Relaxed structures: MgO8Cl2

In MgO8Cl2, one Cl atom in 8 was replaced by S, Se or I. All runs used one cell of 44 atoms, in which the atoms and the lattice relaxed.

MgO8Cl2 (P21/c), relaxed in r2SCAN+D3(BJ)-ATM:
{"group": "P2_1/c", "cell": {"a": 4.843, "b": 8.474, "c": 7.791, "beta": 119.63}, "sites": [["Cl", "4e", 0.3073, 0.1706, 0.7482], ["Mg", "2a", 0, 0, 0], ["O", "4e", 0.0566, 0.1208, 0.7874], ["O", "4e", 0.2795, 0.1604, 0.2158], ["O", "4e", 0.2892, 0.0901, 0.5845], ["O", "4e", 0.3889, 0.643, 0.5726]]}

MgO8Cl2 (P21/c), relaxed in HSEsol:
{"group": "P2_1/c", "cell": {"a": 4.887, "b": 8.396, "c": 7.909, "beta": 119.45}, "sites": [["Cl", "4e", 0.3097, 0.1698, 0.7506], ["Mg", "2a", 0, 0, 0], ["O", "4e", 0.0747, 0.1174, 0.797], ["O", "4e", 0.2708, 0.162, 0.215], ["O", "4e", 0.2862, 0.0885, 0.5901], ["O", "4e", 0.3865, 0.646, 0.5798]]}

S substituting for Cl in MgO8Cl2 (P21/c), 1 in 8, spin-polarized, relaxed in r2SCAN:
44
Lattice="3.8356 0.0213 -6.8884 5.9324 0.0056 6.8535 -4.9071 -8.4821 0.0302" pbc="T T T"
O 2.724 -1.007 -5.453
O -0.6 -7.079 -5.374
O 1.41 -2.878 -4.922
O 5.719 -0.694 -4.059
O 0.298 -5.434 -3.979
Mg 1.906 -4.236 -3.432
O -1.905 -7.678 -2.868
O 3.51 -3.007 -2.915
O 0.782 -3.228 -2.004
O 5.68 -3.202 -2.015
O 2.391 -5.592 -1.945
Cl 2.437 -7.025 -1.712
Cl -0.577 -2.798 -1.718
Cl 4.32 -2.778 -1.72
S -2.452 -7.05 -1.615
O 4.338 -1.342 -1.496
O 1.085 -7.477 -1.433
O -1.121 -3.504 -0.622
O 3.803 -3.462 -0.6
O -1.585 -7.285 -0.472
O 3.231 -7.231 -0.502
Mg -0.023 -8.461 0.043
Mg 4.845 -8.444 -0.011
O 6.004 -5.01 0.544
O 1.605 -1.194 0.518
O 6.481 -1.216 0.522
O 1.049 -4.99 0.607
O 3.771 -1.024 1.434
O 0.554 -7.115 1.511
Cl 0.549 -5.682 1.731
Cl 5.429 -5.64 1.671
Cl 2.402 -1.419 1.722
Cl 7.305 -1.439 1.708
O 4.093 -5.132 1.929
O -0.815 -5.28 2.036
O 2.396 -2.851 1.964
O 6.791 -0.763 2.836
O 1.362 -5.436 2.921
Mg 2.959 -4.207 3.412
O 4.56 -2.987 3.925
O -0.846 -7.722 4.067
O 3.545 -5.638 4.786
O 5.387 -1.367 5.393
O 2.121 -7.481 5.495

S substituting for Cl in MgO8Cl2 (P21/c), 1 in 8, spin-polarized, relaxed in PBEsol:
44
Lattice="3.8885 0.0067 -6.986 5.9473 0.01 6.9134 -4.9324 -8.4928 0.0362" pbc="T T T"
O 2.772 -1.031 -5.575
O -0.61 -7.106 -5.41
O 1.46 -2.906 -5.014
O 5.82 -0.697 -4.158
O 0.322 -5.458 -4.018
Mg 1.938 -4.25 -3.486
O 3.552 -3.024 -2.969
O -1.973 -7.743 -2.885
O 0.804 -3.225 -2.072
O 5.742 -3.225 -2.084
O 2.401 -5.592 -1.962
Cl -0.557 -2.79 -1.767
Cl 4.376 -2.798 -1.774
Cl 2.458 -7.032 -1.73
S -2.456 -7.071 -1.648
O 4.402 -1.357 -1.546
O 1.103 -7.491 -1.438
O -1.093 -3.501 -0.661
O 3.868 -3.491 -0.646
O -1.577 -7.297 -0.495
O 3.269 -7.234 -0.521
Mg -0.019 -8.472 0.026
Mg 4.892 -8.454 -0.042
O 1.609 -1.196 0.513
O 6.517 -1.233 0.494
O 1.012 -4.994 0.628
O 6.023 -5.026 0.555
O 3.802 -1.047 1.398
O 0.537 -7.138 1.537
Cl 5.451 -5.654 1.693
Cl 7.365 -1.454 1.672
Cl 2.426 -1.424 1.711
Cl 0.534 -5.697 1.764
O 4.115 -5.131 1.963
O 2.409 -2.863 1.962
O -0.834 -5.302 2.096
O 6.869 -0.77 2.812
O 1.371 -5.454 2.946
Mg 2.967 -4.211 3.441
O 4.574 -2.968 3.94
O -0.884 -7.718 4.137
O 3.562 -5.633 4.83
O 5.434 -1.347 5.409
O 2.111 -7.451 5.575

S substituting for Cl in MgO8Cl2 (P21/c), 1 in 8, spin-polarized, relaxed in r2SCAN+D3(BJ)-ATM:
44
Lattice="3.8085 0.0224 -6.818 5.8959 0.006 6.7865 -4.8764 -8.475 0.029" pbc="T T T"
O 2.719 -1.013 -5.376
O -0.581 -7.075 -5.322
O 1.384 -2.876 -4.871
O 5.665 -0.697 -4.003
O 0.284 -5.418 -3.927
Mg 1.893 -4.23 -3.397
O -1.876 -7.67 -2.85
O 3.497 -3.007 -2.9
O 0.792 -3.216 -1.96
O 5.657 -3.186 -1.973
O 2.392 -5.583 -1.927
Cl 2.419 -7.016 -1.699
Cl -0.574 -2.797 -1.693
Cl 4.291 -2.77 -1.697
S -2.44 -7.044 -1.604
O 4.295 -1.334 -1.479
O 1.06 -7.455 -1.436
O -1.125 -3.504 -0.603
O 3.765 -3.453 -0.58
O 3.197 -7.232 -0.482
O -1.591 -7.284 -0.448
Mg -0.025 -8.453 0.044
Mg 4.811 -8.438 -0.009
O 5.975 -5.004 0.526
O 1.606 -1.187 0.498
O 6.45 -1.204 0.504
O 1.058 -4.989 0.589
O 3.76 -1.031 1.443
O 0.563 -7.111 1.497
Cl 5.394 -5.634 1.648
Cl 0.547 -5.677 1.709
Cl 2.386 -1.421 1.711
Cl 7.257 -1.437 1.7
O 4.051 -5.138 1.89
O 2.367 -2.852 1.945
O -0.822 -5.281 1.993
O 6.735 -0.762 2.825
O 1.342 -5.425 2.909
Mg 2.94 -4.204 3.38
O 4.545 -2.996 3.872
O -0.833 -7.716 4.013
O 3.535 -5.63 4.739
O 5.336 -1.365 5.344
O 2.092 -7.471 5.417

S substituting for Cl in MgO8Cl2 (P21/c), 1 in 8, spin-polarized, relaxed in HSE06:
44
Lattice="3.9043 0.0194 -7.0714 5.9933 0.0028 7.0103 -4.9682 -8.4597 0.0436" pbc="T T T"
O 2.725 -0.982 -5.671
O -0.631 -7.042 -5.509
O 1.493 -2.857 -5.049
O 5.85 -0.68 -4.224
O 0.343 -5.452 -4.119
Mg 1.939 -4.233 -3.521
O -1.985 -7.637 -2.913
O 3.536 -2.995 -2.949
O 0.757 -3.234 -2.131
O 5.721 -3.215 -2.146
O 2.372 -5.604 -1.997
Cl -0.57 -2.789 -1.782
Cl 4.388 -2.791 -1.794
Cl 2.473 -7.019 -1.742
S -2.482 -7.019 -1.628
O 4.428 -1.372 -1.538
O 1.158 -7.504 -1.408
O -1.075 -3.5 -0.686
O 3.912 -3.491 -0.678
O 3.314 -7.186 -0.573
O -1.554 -7.251 -0.545
Mg -0.019 -8.445 0.044
Mg 4.915 -8.421 -0.025
O 6.043 -4.985 0.602
O 6.527 -1.251 0.571
O 1.589 -1.217 0.579
O 1 -4.959 0.674
O 3.768 -0.994 1.397
O 0.523 -7.082 1.542
Cl 5.495 -5.624 1.724
Cl 2.432 -1.409 1.741
Cl 7.403 -1.438 1.711
Cl 0.548 -5.665 1.796
O 4.19 -5.099 2.035
O 2.467 -2.824 2.01
O -0.786 -5.26 2.168
O 6.928 -0.756 2.839
O 1.412 -5.449 2.939
Mg 2.992 -4.193 3.489
O 4.578 -2.95 4.061
O -0.906 -7.712 4.22
O 3.537 -5.63 4.903
O 5.494 -1.378 5.511
O 2.183 -7.478 5.701

S substituting for Cl in MgO8Cl2 (P21/c), 1 in 8, spin-polarized, relaxed in HSEsol:
44
Lattice="3.8484 0.0234 -6.9425 5.9409 0.0018 6.9009 -4.9165 -8.4004 0.0371" pbc="T T T"
O 2.698 -0.978 -5.541
O -0.625 -6.996 -5.413
O 1.448 -2.841 -4.955
O 5.757 -0.672 -4.119
O 0.322 -5.395 -4.036
Mg 1.911 -4.2 -3.455
O -1.941 -7.588 -2.876
O 3.499 -2.976 -2.905
O 0.754 -3.207 -2.068
O 5.666 -3.187 -2.076
O 2.358 -5.555 -1.959
Cl 2.442 -6.966 -1.712
Cl -0.575 -2.769 -1.742
Cl 4.333 -2.765 -1.744
S -2.457 -6.974 -1.607
O 4.364 -1.35 -1.5
O 1.123 -7.44 -1.4
O -1.09 -3.475 -0.653
O 3.846 -3.456 -0.633
O -1.556 -7.207 -0.507
O 3.261 -7.144 -0.536
Mg -0.02 -8.387 0.047
Mg 4.855 -8.361 -0.009
O 6 -4.957 0.575
O 1.014 -4.929 0.642
O 1.582 -1.195 0.555
O 6.468 -1.229 0.559
O 3.742 -0.994 1.402
O 0.537 -7.04 1.517
Cl 5.442 -5.581 1.693
Cl 2.403 -1.399 1.723
Cl 7.321 -1.427 1.707
Cl 0.551 -5.626 1.759
O 4.137 -5.058 1.98
O 2.422 -2.81 1.983
O -0.784 -5.226 2.107
O 6.834 -0.752 2.828
O 1.394 -5.401 2.909
Mg 2.966 -4.163 3.433
O 4.543 -2.94 3.985
O -0.872 -7.659 4.128
O 3.531 -5.588 4.816
O 5.424 -1.362 5.433
O 2.149 -7.417 5.587

I substituting for Cl in MgO8Cl2 (P21/c), 1 in 8, relaxed in r2SCAN:
44
Lattice="3.8959 0.1018 -6.9549 5.9719 -0.0303 6.8904 -4.9937 -8.5942 0.1197" pbc="T T T"
O 2.74 -0.988 -5.517
O -0.595 -7.077 -5.384
O 1.513 -2.906 -4.948
O 5.758 -0.648 -4.109
O 0.293 -5.442 -3.965
Mg 1.919 -4.263 -3.38
O -1.808 -7.993 -3.078
O 3.511 -2.997 -2.884
O 5.744 -3.059 -2.132
O 0.778 -3.196 -2.027
O 2.272 -5.658 -1.843
I -2.469 -7.12 -1.717
Cl -0.579 -2.756 -1.734
Cl 4.381 -2.773 -1.728
Cl 2.362 -7.09 -1.614
O 4.309 -1.359 -1.401
O 1.022 -7.589 -1.332
O 3.982 -3.568 -0.63
O -1.114 -3.457 -0.634
O 3.155 -7.288 -0.4
O -1.538 -7.354 -0.218
Mg 4.787 -8.507 0.091
Mg 4.982 -0.02 0.08
O 6.53 -1.315 0.538
O 1.619 -1.137 0.514
O 6.109 -5.06 0.591
O 0.908 -5.098 0.68
O 3.775 -1.005 1.477
O 0.598 -7.233 1.653
Cl 5.488 -5.676 1.702
Cl 7.386 -1.508 1.712
Cl 2.401 -1.408 1.72
Cl 0.529 -5.796 1.846
O 4.156 -5.143 1.925
O 2.393 -2.853 1.905
O -0.829 -5.463 2.244
O 6.854 -0.846 2.84
O 1.415 -5.482 2.969
Mg 2.989 -4.16 3.378
O 4.597 -2.96 3.943
O -0.966 -7.848 4.228
O 3.536 -5.416 4.846
O 5.44 -1.362 5.42
O 1.829 -7.587 5.558

I substituting for Cl in MgO8Cl2 (P21/c), 1 in 8, relaxed in PBEsol:
44
Lattice="3.9503 0.1126 -7.0694 5.9836 -0.0333 6.9638 -5.0342 -8.5984 0.1513" pbc="T T T"
O 2.785 -0.976 -5.627
O -0.598 -7.095 -5.417
O 1.57 -2.911 -5.046
O 5.853 -0.63 -4.224
O 0.308 -5.453 -3.996
Mg 1.939 -4.26 -3.43
O -1.838 -7.965 -3.087
O 3.534 -2.987 -2.945
O 2.93 -7.731 -2.74
O 5.798 -2.997 -2.247
O 0.809 -3.152 -2.105
O 2.254 -5.637 -1.841
Cl 4.429 -2.762 -1.8
Cl -0.561 -2.75 -1.779
I -2.5 -7.109 -1.703
Cl 2.368 -7.077 -1.614
O 4.327 -1.347 -1.444
O 1.031 -7.593 -1.313
O 4.08 -3.593 -0.704
O -1.06 -3.481 -0.672
O 3.185 -7.264 -0.405
O -1.545 -7.342 -0.204
Mg 4.814 -8.508 0.084
Mg 5.018 -0.019 0.052
O 6.571 -1.323 0.512
O 1.623 -1.15 0.508
O 6.112 -5.065 0.623
O 0.852 -5.085 0.734
O 3.804 -1.012 1.443
O 0.579 -7.249 1.692
Cl 5.5 -5.688 1.744
Cl 7.44 -1.509 1.687
Cl 2.426 -1.414 1.711
Cl 0.503 -5.806 1.904
O 2.424 -2.866 1.904
O 4.16 -5.157 1.981
O -0.858 -5.495 2.337
O 6.911 -0.844 2.824
O 1.413 -5.498 3.019
Mg 2.987 -4.163 3.418
O 4.606 -2.963 3.978
O 3.48 -5.39 4.95
O 5.442 -1.353 5.464
O 1.805 -7.599 5.661

I substituting for Cl in MgO8Cl2 (P21/c), 1 in 8, relaxed in r2SCAN+D3(BJ)-ATM:
44
Lattice="3.8705 0.0997 -6.8773 5.9295 -0.0274 6.8117 -4.9602 -8.5907 0.1164" pbc="T T T"
O 2.74 -1.006 -5.439
O -0.571 -7.079 -5.331
O 1.487 -2.913 -4.896
O 5.704 -0.654 -4.051
O 0.284 -5.433 -3.911
Mg 1.91 -4.261 -3.343
O -1.791 -7.986 -3.061
O 3.504 -3.001 -2.873
O 5.722 -3.059 -2.079
O 0.793 -3.188 -1.98
O 2.277 -5.65 -1.824
I -2.457 -7.114 -1.703
Cl -0.57 -2.753 -1.709
Cl 4.352 -2.766 -1.704
Cl 2.34 -7.084 -1.605
O 4.275 -1.349 -1.395
O 0.99 -7.564 -1.341
O 3.931 -3.548 -0.605
O -1.114 -3.447 -0.609
O 3.114 -7.301 -0.383
O -1.549 -7.362 -0.194
Mg 4.751 -8.504 0.086
Mg 4.947 -0.018 0.081
O 6.497 -1.305 0.51
O 1.617 -1.129 0.49
O 6.073 -5.055 0.563
O 0.927 -5.105 0.656
O 3.761 -1.019 1.48
O 0.606 -7.234 1.64
Cl 5.45 -5.674 1.671
Cl 7.336 -1.512 1.694
Cl 2.381 -1.411 1.704
Cl 0.529 -5.795 1.82
O 4.11 -5.156 1.881
O 2.358 -2.856 1.881
O -0.836 -5.461 2.191
O 6.796 -0.851 2.819
O 1.394 -5.473 2.955
Mg 2.969 -4.157 3.339
O 4.582 -2.969 3.881
O -0.96 -7.841 4.161
O 3.535 -5.406 4.796
O 5.391 -1.355 5.351
O 1.79 -7.565 5.469

I substituting for Cl in MgO8Cl2 (P21/c), 1 in 8, relaxed in HSEsol:
44
Lattice="3.8919 0.1091 -7.0147 5.9955 -0.0334 6.9663 -5.0078 -8.4896 0.1205" pbc="T T T"
O 2.69 -0.942 -5.597
O -0.667 -6.967 -5.421
O 1.531 -2.853 -4.974
O 5.78 -0.595 -4.161
O 0.303 -5.39 -4.028
Mg 1.907 -4.213 -3.401
O -1.831 -7.933 -3.062
O 3.478 -2.956 -2.856
O 5.715 -3.005 -2.209
O 0.732 -3.167 -2.089
O 2.215 -5.607 -1.856
Cl -0.596 -2.725 -1.758
I -2.47 -7.043 -1.724
Cl 4.381 -2.761 -1.745
Cl 2.367 -7.014 -1.61
O 4.304 -1.378 -1.362
O 1.069 -7.557 -1.306
O 4.045 -3.595 -0.676
O -1.109 -3.441 -0.676
O 3.18 -7.166 -0.426
O -1.507 -7.239 -0.263
Mg 4.788 -8.394 0.115
Mg 4.995 -0.023 0.085
O 6.137 -5.009 0.636
O 6.516 -1.323 0.6
O 1.606 -1.116 0.561
O 0.861 -4.994 0.725
O 3.752 -0.945 1.466
O 0.593 -7.128 1.644
Cl 5.508 -5.592 1.741
Cl 7.393 -1.481 1.741
Cl 2.407 -1.362 1.738
Cl 0.534 -5.713 1.875
O 2.426 -2.787 1.94
O 4.219 -5.006 1.975
O -0.791 -5.396 2.33
O 6.879 -0.818 2.857
O 1.454 -5.425 2.952
Mg 3.002 -4.098 3.409
O 4.582 -2.897 4.028
O -0.956 -7.764 4.302
O 3.519 -5.369 4.867
O 5.469 -1.36 5.508
O 1.884 -7.52 5.668
